Nb4Rh4SbAs3 (P-43m)

This crystal was built from NbRhSb (F-43m) by replacing 75% of the Sb by Bi in an ordered pattern, then replacing Bi by As.

Method
Structure relaxed by r2SCAN in a DFT program. Relaxed separately: the hybrid HSE06, PBEsol and the machine-learned potential MACE-MPA-0.

Computing times, on virtual CPUs of a shared AMD EPYC server
Method | k-points | One run
r2SCAN | 6×6×6 | 57 s on 1 CPU
PBEsol | 6×6×6 | 38 s on 1 CPU
r2SCAN+rVV10 | 6×6×6 | 42 s on 2 CPUs
HSE06 | 6×6×6 | 64 s on 12 CPUs
MACE-MPA-0 | n/a | under 1 s on 1 CPU
One run is the wall time to compute the 12-atom cell from scratch, at fixed geometry with those k-points, plus any analysis of its bands, orbitals and charges, which differs between methods.

HSE06 tends to make a metal's bands too wide and its moments too large, so a GGA is often nearer to measurement. The density of states is a broadened average over interpolated bands, and can be 20% or more from the value at the Fermi level itself.

Structure
data_Nb4Rh4SbAs3
_symmetry_space_group_name_H-M 'P-43m'
_symmetry_Int_Tables_number 215
_cell_length_a 6.018
_cell_length_b 6.018
_cell_length_c 6.018
_cell_angle_alpha 90
_cell_angle_beta 90
_cell_angle_gamma 90
loop_
_atom_site_label
_atom_site_fract_x
_atom_site_fract_y
_atom_site_fract_z
Nb1 0 0 0.5
Nb2 0.5 0.5 0.5
Rh1 0.2609 0.2609 0.7391
As1 0 0.5 0.5
Sb1 0 0 0

Properties
Property | r2SCAN | HSE06 | PBEsol | MACE-MPA-0
Formation energy (eV/atom) | −0.444 | −0.542 | −0.357 | −0.336
Volume per atom (Å³) | 18.16 | 17.88 | 17.83 | 18.71
Bulk modulus (GPa) | n/a | n/a | 180 | 166
Density of states within 0.4 eV of E_F (states/eV per atom) | 0.92 | 0.74 | 0.97 | n/a
Shear modulus (GPa) | n/a | n/a | 24 | 30
Debye temperature from elasticity (K) | n/a | n/a | 216 | 241
Highest phonon at Γ (cm⁻¹) | 241 | n/a | 244 | 201

It has no band gap in r2SCAN, and the states at the Fermi level are mainly Nb d. It has none in HSE06 either.

Stability
At 0 K, r2SCAN finds no imaginary vibration at the zone centre.